Computed properties of Hf3Ni4 (R-3)

Hf3Ni4 was modelled from Ti3Ni4 (R-3) by replacing Ti by Hf.

The geometry is from PBE (420 eV cutoff) under symmetry constraints. Values from the machine-learned potential PET-OMat-S and r2SCAN follow a separate relaxation.

Computing times, on virtual CPUs of a shared Intel Xeon (Granite Rapids) server
Method | k-points | One run
PBE | 7×7×7 | 2.1 min on 6 CPUs
r2SCAN | 7×7×7 | 2.2 min on 4 CPUs
PET-OMat-S | n/a | under 1 s on 1 CPU
One run is the wall time to compute the 14-atom cell from scratch, at fixed geometry with those k-points, plus any analysis of its bands, orbitals and charges, which differs between methods.

The density of states is a broadened average over interpolated bands, and can be 20% or more from the value at the Fermi level itself. The properties listed below are for a state with no moment on Ni.

Formation energy (eV/atom): PBE gives −0.487, PET-OMat-S gives −0.502, r2SCAN gives −0.470
Volume per atom (Å³): PBE gives 15.36, PET-OMat-S gives 15.16, r2SCAN gives 14.95
Bulk modulus (GPa): PET-OMat-S gives 157
Density of states within 0.4 eV of E_F (states/eV per atom): PBE gives 0.67, r2SCAN gives 0.60

It has no band gap in PBE, and the states at the Fermi level are mainly Hf d and Ni d.

At 0 K, PET-OMat-S finds no imaginary vibration at the zone centre.

data_Hf3Ni4
_symmetry_space_group_name_H-M 'R-3'
_symmetry_Int_Tables_number 148
_cell_length_a 11.921
_cell_length_b 11.921
_cell_length_c 5.243
_cell_angle_alpha 90
_cell_angle_beta 90
_cell_angle_gamma 120
loop_
_atom_site_label
_atom_site_fract_x
_atom_site_fract_y
_atom_site_fract_z
Hf1 0.4505 0.159 0.0562
Ni1 0.0541 0.2701 0.2112
Ni2 0 0 0
Ni3 0 0 0.5